Relaxed structures: InGaN2

In InGaN2, every In atom was replaced by Al, Sc or Y. Each began in the structure of InGaN2, and the atoms and the lattice relaxed within its symmetry.

YGaN2 (P-4m2), held on the lattice of InGaN2, relaxed in PBE (VASP):
{"group": "P-4m2", "cell": {"a": 3.379, "c": 4.839}, "sites": [["Ga", "1c", 0.5, 0.5, 0.5], ["N", "2g", 0, 0.5, 0.2862], ["Y", "1a", 0, 0, 0]]}
